Ba8Ir4AlGa3 (R3m)

Ba8Ir4AlGa3 was built from Ba2PtAl (R3m) by replacing Pt by Ir, then replacing 75% of the Al by Ga in an ordered pattern.

The geometry is from r2SCAN (our DFT code, 500 eV cutoff) under symmetry constraints. Values from the hybrid HSE06 (our DFT code) and PBEsol (our DFT code) follow a separate relaxation.

Computing times, on virtual CPUs of a shared AMD EPYC server
Method | k-points | One run
r2SCAN (our DFT code) | 4×4×4 | 1.9 min on 2 CPUs
r2SCAN (VASP) | 4×4×4 | not given
PBEsol (our DFT code) | 4×4×4 | 86 s on 1 CPU
HSE12s (our DFT code) | 4×4×4 | 1.9 min on 8 CPUs
HSE06 (our DFT code) | 4×4×4 | 1.8 min on 8 CPUs
One run is the wall time to compute the 16-atom cell from scratch, at fixed geometry with those k-points, plus any analysis of its bands, orbitals and charges, which differs between methods.

HSE06 tends to make a metal's bands too wide and its moments too large, so a GGA is often nearer to measurement. The density of states is a broadened average over interpolated bands, and can be 20% or more from the value at the Fermi level itself.

The crystal is trigonal (R3m). Its primitive cell in POSCAR format:
Ba8Ir4AlGa3
1.0
4.4077 7.6343 0
4.4077 -7.6343 0
0 -5.0896 -8.9263
Ga Al Ba Ir
3 1 8 4
Direct
0.7522 0.2478 0.2551
0.7522 0.7493 0.2551
0.2507 0.2478 0.2551
0.2515 0.7485 0.2546
0.0024 0.9976 0.0108
0.0024 0.494 0.0108
0.506 0.9976 0.0108
0.5041 0.4959 0.0124
0.1654 0.8346 0.4991
0.1654 0.3317 0.4991
0.6683 0.8346 0.4991
0.6658 0.3342 0.4975
0.9182 0.0818 0.2545
0.921 0.5834 0.2541
0.4166 0.079 0.2541
0.4166 0.5834 0.2541

Property | r2SCAN | HSE06 | PBEsol
Formation energy (eV/atom) | −0.456 | −0.434 | −0.382
Volume per atom (Å³) | 37.55 | 37.68 | 35.38
Bulk modulus (GPa) | n/a | n/a | 18
Density of states within 0.4 eV of E_F (states/eV per atom) | 0.90 | 0.78 | 0.93
Shear modulus (GPa) | n/a | n/a | 5
Debye temperature from elasticity (K) | n/a | n/a | 88

It has no band gap in r2SCAN. It has none in HSE12s or HSE06 either.

At 0 K, PBEsol finds no imaginary vibration at the zone centre, though the machine-learned potential PET-OMAD-S finds almost no stiffness against one strain.